Relaxed structures: Cu2SiTe4

The amount of I in Cu2SiTe4 was varied, by putting it in place of one Te atom in cells of 56, 35 and 14 atoms. In each cell the atoms and the lattice relaxed.

Cu2SiTe4 (I-42m), relaxed in WC (GPAW):
{"group": "I-42m", "cell": {"a": 5.778, "c": 10.986}, "sites": [["Cu", "4d", 0, 0.5, 0.25], ["Si", "2a", 0, 0, 0], ["Te", "8i", 0.2318, 0.2318, 0.6181]]}

Cu2SiTe4 (I-42m), relaxed in MS-PBEl (VASP):
{"group": "I-42m", "cell": {"a": 5.933, "c": 10.962}, "sites": [["Cu", "4d", 0, 0.5, 0.25], ["Si", "2a", 0, 0, 0], ["Te", "8i", 0.2414, 0.2414, 0.622]]}

Cu2SiTe4 (I-42m), relaxed in HSE06 (our DFT code):
{"group": "I-42m", "cell": {"a": 5.944, "c": 10.939}, "sites": [["Cu", "4d", 0, 0.5, 0.25], ["Si", "2a", 0, 0, 0], ["Te", "8i", 0.2419, 0.2419, 0.6189]]}

I substituting for Te in Cu2SiTe4 (I-42m), 3.12% I, relaxed in r2SCAN (our DFT code):
56
Lattice="11.9009 0.0016 -0.0134 0.0016 11.9009 0.0134 5.9372 -5.9372 11.0134" pbc="T T T"
Si 11.875 -0.001 -0.001
Si 5.954 5.977 0.013
Si 11.899 5.955 0.002
Si 6.056 11.798 0.097
Te 7.492 1.549 1.331
Te 10.361 4.435 1.34
Te 4.404 10.36 1.344
Te 1.489 1.526 1.358
Te 4.425 4.462 1.358
Te 1.518 7.491 1.354
Te 7.488 7.497 1.352
Te 10.357 10.365 1.352
Cu 2.975 0.017 2.749
Cu 5.934 2.976 2.749
Cu 8.915 0 2.752
Cu 11.881 2.981 2.755
Cu 2.972 5.971 2.769
Cu 8.921 5.957 2.764
Cu 5.953 8.937 2.766
Cu 11.897 8.933 2.764
Te 7.39 -1.439 4.178
Te 13.346 -1.43 4.151
Te 4.503 1.449 4.176
Te 10.44 1.447 4.169
Te 7.383 4.506 4.165
Te 13.344 4.51 4.152
Te 4.506 7.412 4.182
Te 10.446 7.408 4.179
Si 2.98 -2.959 5.498
Si 8.916 -2.965 5.516
Si 2.969 2.983 5.507
Si 8.91 2.972 5.498
Te 10.442 -1.412 6.826
Te 13.34 1.461 6.832
Te 4.492 4.512 6.846
Te 10.447 4.502 6.805
Te 7.365 7.41 6.84
Te 13.352 7.407 6.805
Te 4.494 -1.433 6.857
Te 7.384 1.457 6.857
Cu 11.972 -2.898 8.17
Cu 11.886 2.984 8.248
Cu 8.85 5.88 8.184
Cu 14.869 5.968 8.248
Cu 5.941 -2.962 8.275
Cu 8.914 0.01 8.275
Cu 14.86 0.013 8.256
Cu 5.94 2.992 8.27
I 10.444 -4.493 9.662
Te 16.301 -4.405 9.661
Te 7.462 -1.511 9.69
Te 13.414 -1.494 9.689
Te 16.313 1.541 9.664
Te 10.358 1.552 9.674
Te 7.447 4.439 9.702
Te 13.449 4.405 9.662

I substituting for Te in Cu2SiTe4 (I-42m), 3.12% I, relaxed in PBEsol (our DFT code):
56
Lattice="11.6298 0.0008 -0.0183 0.0008 11.6298 0.0183 5.7977 -5.7977 10.9317" pbc="T T T"
Si 11.606 0.001 -0.009
Si 5.816 5.84 0.009
Si 11.626 5.82 -0.001
Si 5.93 11.516 0.107
Te 1.502 1.548 1.324
Te 7.373 1.573 1.294
Te 4.267 4.314 1.324
Te 10.07 4.281 1.302
Te 1.535 7.375 1.32
Te 7.371 7.379 1.311
Te 4.243 10.073 1.312
Te 10.067 10.075 1.311
Cu 2.913 0.023 2.727
Cu 8.71 -0.001 2.723
Cu 5.792 2.903 2.727
Cu 11.606 2.913 2.737
Cu 8.712 5.817 2.742
Cu 5.817 8.735 2.742
Cu 11.629 8.734 2.742
Cu 2.904 5.84 2.755
Te 12.987 -1.336 4.142
Te 12.981 4.465 4.149
Te 7.166 -1.351 4.17
Te 4.45 1.365 4.184
Te 10.247 1.364 4.165
Te 7.152 4.458 4.16
Te 4.452 7.198 4.183
Te 10.26 7.186 4.165
Si 2.91 -2.881 5.458
Si 8.714 -2.899 5.466
Si 8.696 2.905 5.458
Si 14.525 2.921 5.454
Te 10.258 -1.336 6.749
Te 10.258 4.454 6.72
Te 12.992 7.188 6.72
Te 4.445 -1.341 6.786
Te 7.156 1.37 6.786
Te 12.975 1.378 6.755
Te 4.438 4.47 6.773
Te 7.152 7.187 6.767
Cu 11.681 -2.86 8.131
Cu 8.677 5.764 8.15
Cu 5.812 -2.897 8.207
Cu 8.712 0.003 8.207
Cu 14.516 0.016 8.192
Cu 5.8 2.929 8.21
Cu 11.605 2.922 8.187
Cu 14.524 5.841 8.187
I 10.166 -4.351 9.602
Te 15.874 -4.243 9.61
Te 7.34 -1.525 9.647
Te 13.153 -1.512 9.638
Te 10.059 1.571 9.628
Te 15.882 1.564 9.616
Te 13.198 4.248 9.607
Te 7.328 4.292 9.657

I substituting for Te in Cu2SiTe4 (I-42m), 3.12% I, relaxed in HSE06 (our DFT code):
56
Lattice="11.9582 -0.0055 -0.0527 -0.0055 11.9582 0.0527 5.9328 -5.9328 10.8632" pbc="T T T"
Si 5.99 6.018 0.018
Si 11.946 5.983 -0.003
Si 11.91 11.939 0.018
Si 6.09 11.839 0.099
Te 1.459 1.529 1.335
Te 7.526 1.546 1.265
Te 4.447 4.517 1.335
Te 10.386 4.469 1.296
Te 1.501 7.548 1.349
Te 7.523 7.548 1.327
Te 4.425 10.409 1.318
Te 10.381 10.406 1.327
Cu 3 0.022 2.689
Cu 8.955 -0.001 2.699
Cu 5.954 2.977 2.689
Cu 11.915 2.986 2.697
Cu 8.958 5.994 2.742
Cu 11.935 8.971 2.742
Cu 2.985 6.02 2.75
Cu 5.972 8.98 2.752
Te 7.418 -1.442 4.128
Te 13.408 -1.421 4.066
Te 4.515 1.461 4.142
Te 10.467 1.46 4.131
Te 7.392 4.526 4.118
Te 13.389 4.54 4.08
Te 4.511 7.467 4.184
Te 10.469 7.46 4.178
Si 8.941 -2.965 5.447
Si 2.986 -2.948 5.418
Si 2.967 3.01 5.421
Si 8.924 2.99 5.418
Te 10.468 -1.388 6.704
Te 13.388 1.494 6.691
Te 4.477 4.546 6.744
Te 10.45 4.539 6.69
Te 13.39 7.479 6.69
Te 4.496 -1.414 6.753
Te 7.39 1.48 6.753
Te 7.359 7.466 6.757
Cu 12.026 -2.882 8.041
Cu 14.905 0.024 8.118
Cu 11.929 3.021 8.116
Cu 8.853 5.909 8.094
Cu 14.908 6 8.116
Cu 5.956 -2.951 8.176
Cu 8.927 0.02 8.176
Cu 5.946 3.03 8.171
I 10.494 -4.518 9.516
Te 16.342 -4.417 9.499
Te 16.357 1.572 9.529
Te 7.455 -1.479 9.612
Te 13.451 -1.461 9.583
Te 10.388 1.592 9.552
Te 13.494 4.435 9.555
Te 7.431 4.484 9.636

I substituting for Te in Cu2SiTe4 (I-42m), 5% I, relaxed in r2SCAN (our DFT code):
35
Lattice="-8.8987 2.9634 -5.5212 2.984 8.9184 -5.5347 -2.9637 -8.9341 -5.5491" pbc="T T T"
Cu -8.885 -0.018 -13.837
Cu -5.92 2.968 -13.837
Te -10.312 -1.544 -12.402
Te -7.45 1.515 -12.417
Te -4.401 4.413 -12.411
Si -5.924 -0.009 -11.071
Si 0.004 -0.003 -11.069
Si -5.922 5.94 -11.054
Te -4.383 1.514 -9.76
Te -1.508 4.399 -9.774
Te -10.376 -4.431 -9.699
Te -7.446 -1.504 -9.695
Te -1.519 -1.54 -9.738
Te -7.458 4.415 -9.722
Te -4.396 7.491 -9.742
Cu -5.977 2.886 -8.376
Cu -2.875 6.002 -8.39
Cu -5.939 -2.994 -8.306
Cu -8.902 -0.004 -8.272
Cu -2.964 -0.014 -8.311
Cu -0.005 2.978 -8.297
Te -4.482 -7.41 -6.913
Te -4.487 -1.462 -6.894
Te -1.415 1.407 -6.877
Te -7.395 1.457 -6.859
I -4.398 4.416 -6.872
Te 1.446 4.499 -6.879
Te -1.436 7.394 -6.858
Si -2.956 -2.987 -5.55
Si -2.866 2.864 -5.429
Te -1.458 -1.461 -4.175
Te -4.524 1.43 -4.185
Te -1.421 4.515 -4.184
Cu -2.982 -0.006 -2.76
Cu 0.018 2.981 -2.752

I substituting for Te in Cu2SiTe4 (I-42m), 5% I, relaxed in PBEsol (our DFT code):
35
Lattice="-8.693 2.8964 -5.478 2.9158 8.7102 -5.4962 -2.89 -8.7286 -5.5122" pbc="T T T"
Cu -8.671 -0.019 -13.744
Cu -5.781 2.898 -13.744
Te -10.02 -1.553 -12.288
Te -7.331 1.538 -12.302
Te -4.246 4.257 -12.299
Si -5.787 -0.009 -10.995
Si 0.008 0.001 -10.999
Si -5.786 5.804 -10.977
Te -10.086 -4.267 -9.652
Te -1.531 -1.558 -9.701
Te -4.221 1.531 -9.726
Te -1.524 4.242 -9.736
Te -7.325 4.257 -9.67
Te -4.24 7.36 -9.688
Te -7.327 -1.517 -9.649
Cu -5.797 -2.929 -8.253
Cu -2.891 -0.013 -8.258
Cu -5.805 2.83 -8.292
Cu -2.824 5.829 -8.304
Cu -8.695 -0.003 -8.207
Cu -0.009 2.912 -8.236
Te -4.429 -7.179 -6.847
Te -4.435 -1.374 -6.823
Te -1.318 1.308 -6.809
Te -7.169 1.377 -6.78
I -4.328 4.346 -6.807
Te 1.355 4.455 -6.798
Te -1.355 7.172 -6.787
Si -2.886 -2.912 -5.511
Si -2.786 2.78 -5.381
Te -1.368 -1.368 -4.169
Te -4.483 1.342 -4.181
Te -1.334 4.465 -4.179
Cu -2.919 -0.003 -2.745
Cu 0.026 2.911 -2.741

I substituting for Te in Cu2SiTe4 (I-42m), 5% I, relaxed in HSE06 (our DFT code):
35
Lattice="-8.8976 2.9766 -5.3975 3.0159 8.9893 -5.446 -2.94 -9.0503 -5.5032" pbc="T T T"
Cu -8.841 -0.087 -13.63
Cu -5.852 2.95 -13.621
Te -10.268 -1.599 -12.164
Te -7.413 1.48 -12.222
Te -4.356 4.429 -12.182
Si 0.056 -0.051 -10.926
Si -5.89 -0.05 -10.908
Si -5.881 5.969 -10.858
Te -1.474 4.425 -9.661
Te -1.484 -1.59 -9.641
Te -7.426 -1.529 -9.554
Te -4.357 1.491 -9.639
Te -7.431 4.442 -9.57
Te -4.36 7.548 -9.601
Te -10.382 -4.515 -9.545
Cu -2.825 6.035 -8.256
Cu -5.914 -3.079 -8.204
Cu -2.915 -0.045 -8.2
Cu -5.946 2.875 -8.242
Cu 0.019 2.965 -8.18
Cu -8.873 -0.025 -8.114
Te -4.451 -7.533 -6.844
Te -4.457 -1.517 -6.804
Te 1.48 4.517 -6.773
Te -1.385 1.39 -6.741
Te -7.388 1.472 -6.697
I -4.351 4.414 -6.742
Te -1.417 7.453 -6.692
Si -2.93 -3.047 -5.488
Si -2.847 2.866 -5.338
Te -1.456 -1.497 -4.136
Te -4.528 1.447 -4.13
Te -1.408 4.534 -4.129
Cu -2.994 -0.034 -2.718
Cu 0.052 2.998 -2.694

I substituting for Te in Cu2SiTe4 (I-42m), 12.5% I, relaxed in r2SCAN (our DFT code):
14
Lattice="-2.9685 -3.0062 -5.5789 -3.0062 -2.9685 5.5789 -5.9608 5.9608 0.0407" pbc="T T T"
Si -2.998 -2.977 -5.533
Cu -5.98 -2.986 -2.761
Cu -2.989 0.006 -2.761
I -7.404 1.429 -1.357
Te -4.414 -1.561 -1.344
Si -5.868 -0.106 0.094
Te -4.484 -4.408 1.372
Te -7.515 -1.529 1.358
Te -1.567 -1.491 1.372
Te -4.445 1.541 1.358
Cu -8.876 0.093 2.741
Cu -6.068 2.902 2.741
Te -4.542 -1.433 4.229
Te -7.476 1.501 4.292

I substituting for Te in Cu2SiTe4 (I-42m), 12.5% I, relaxed in PBEsol (our DFT code):
14
Lattice="-2.8893 -2.9382 -5.5435 -2.9382 -2.8893 5.5435 -5.8224 5.8224 0.0533" pbc="T T T"
Si -2.922 -2.905 -5.51
Cu -5.831 -2.914 -2.748
Cu -2.913 0.003 -2.748
Te -4.255 -1.573 -1.313
I -7.271 1.443 -1.326
Si -5.722 -0.106 0.107
Te -4.326 -4.248 1.341
Te -7.397 -1.54 1.329
Te -1.58 -1.501 1.341
Te -4.287 1.569 1.329
Cu -8.683 0.073 2.754
Cu -5.9 2.855 2.754
Te -4.502 -1.325 4.234
Te -7.251 1.423 4.295

I substituting for Te in Cu2SiTe4 (I-42m), 12.5% I, relaxed in WC (GPAW):
14
Lattice="-2.8862 -2.9326 -5.5576 -2.9326 -2.8862 5.5576 -5.8027 5.8027 0.0509" pbc="T T T"
Si -2.92 -2.899 -5.525
Cu -5.821 -2.913 -2.752
Cu -2.906 0.002 -2.752
Te -4.238 -1.581 -1.314
I -7.26 1.441 -1.321
Si -5.703 -0.116 0.111
Te -4.315 -4.233 1.335
Te -7.386 -1.552 1.325
Te -1.586 -1.504 1.335
Te -4.267 1.567 1.325
Cu -8.651 0.076 2.751
Cu -5.895 2.832 2.751
Te -4.501 -1.318 4.253
Te -7.222 1.403 4.315

I substituting for Te in Cu2SiTe4 (I-42m), 12.5% I, relaxed in MS-PBEl (VASP):
14
Lattice="-2.9592 -3.0273 -5.5764 -3.0273 -2.9592 5.5764 -5.9528 5.9528 0.0732" pbc="T T T"
Si -2.994 -2.993 -5.533
Cu -5.967 -3.01 -2.741
Cu -2.977 -0.02 -2.741
I -7.391 1.405 -1.355
Te -4.417 -1.57 -1.339
Si -5.875 -0.112 0.113
Te -4.505 -4.41 1.384
Te -7.525 -1.54 1.384
Te -1.576 -1.482 1.384
Te -4.447 1.539 1.384
Cu -8.882 0.076 2.762
Cu -6.062 2.896 2.762
Te -4.567 -1.42 4.215
Te -7.496 1.51 4.299

I substituting for Te in Cu2SiTe4 (I-42m), 12.5% I, relaxed in HSE06 (our DFT code):
14
Lattice="-2.9463 -3.0604 -5.5422 -3.0604 -2.9463 5.5422 -5.9989 5.9989 0.1217" pbc="T T T"
Si -2.977 -3.029 -5.474
Cu -5.973 -3.009 -2.72
Cu -2.998 -0.033 -2.72
Te -4.435 -1.572 -1.265
I -7.415 1.409 -1.304
Si -5.904 -0.102 0.124
Te -4.535 -4.413 1.356
Te -7.572 -1.507 1.361
Te -1.594 -1.471 1.356
Te -4.5 1.565 1.361
Cu -8.912 0.124 2.777
Cu -6.131 2.905 2.777
Te -4.582 -1.425 4.21
Te -7.569 1.562 4.372
